Relaxed structures: LiCuO2

Films of LiCuO2 with (100) faces were cut to different thicknesses. Each has the bulk's composition, and bare surfaces. Indices refer to the conventional cell of the ordered crystal (C2/m). The in-plane lattice was held at the bulk's, and all atoms relaxed.

The (100) surface of LiCuO2 (C2/m), 5.0 Å film, relaxed in PBEsol (VASP):
8
Lattice="5.505 0 0 0 2.7059 0 0 0 16.3195" pbc="T T F"
O 2.605 0 6.62
Cu 1.393 1.353 6.852
O 0.179 0 7.143
Li 4.096 1.353 7.103
Li 0.122 0 9.216
O 4.039 1.353 9.177
Cu 2.825 0 9.468
O 1.613 1.353 9.699

The (100) surface of LiCuO2 (C2/m), 7.5 Å film, relaxed in PBEsol (VASP):
12
Lattice="5.505 0 0 0 2.7059 0 0 0 18.8182" pbc="T T F"
O 2.59 0 6.614
Cu 1.379 1.353 6.847
O 0.173 0 7.146
Li 4.105 1.353 7.058
O 4.01 1.353 9.075
Li 0.06 0 9.409
Cu 2.812 0 9.409
O 1.614 1.353 9.743
O 5.452 0 11.672
Li 1.519 1.353 11.76
Cu 4.246 1.353 11.971
O 3.034 0 12.204

The (100) surface of LiCuO2 (C2/m), 10.0 Å film, relaxed in PBEsol (VASP):
16
Lattice="5.505 0 0 0 2.7059 0 0 0 21.3169" pbc="T T F"
O 2.584 0 6.604
Cu 1.376 1.353 6.851
Li 4.098 1.353 7.059
O 0.173 0 7.161
O 3.988 1.353 9.065
Li 0.056 0 9.405
Cu 2.796 0 9.416
O 1.613 1.353 9.785
O 5.417 0 11.532
Li 1.469 1.353 11.912
Cu 4.235 1.353 11.901
O 3.042 0 12.252
O 1.353 1.353 14.155
Li 2.932 0 14.258
Cu 0.149 0 14.466
O 4.446 1.353 14.713

The (100) surface of LiCuO2 (C2/m), 12.5 Å film, relaxed in PBEsol (VASP):
20
Lattice="5.505 0 0 0 2.7059 0 0 0 23.8156" pbc="T T F"
O 2.588 0 6.596
Cu 1.38 1.353 6.844
Li 4.102 1.353 7.052
O 0.177 0 7.155
O 3.988 1.353 9.055
Li 0.053 0 9.406
Cu 2.798 0 9.412
O 1.619 1.353 9.79
O 5.393 0 11.516
Li 1.466 1.353 11.908
Cu 4.218 1.353 11.908
O 3.043 0 12.299
O 1.312 1.353 14.025
Cu 0.133 0 14.404
Li 2.878 0 14.41
O 4.449 1.353 14.761
O 2.754 0 16.66
Li 4.335 1.353 16.764
Cu 1.551 1.353 16.972
O 0.343 0 17.219
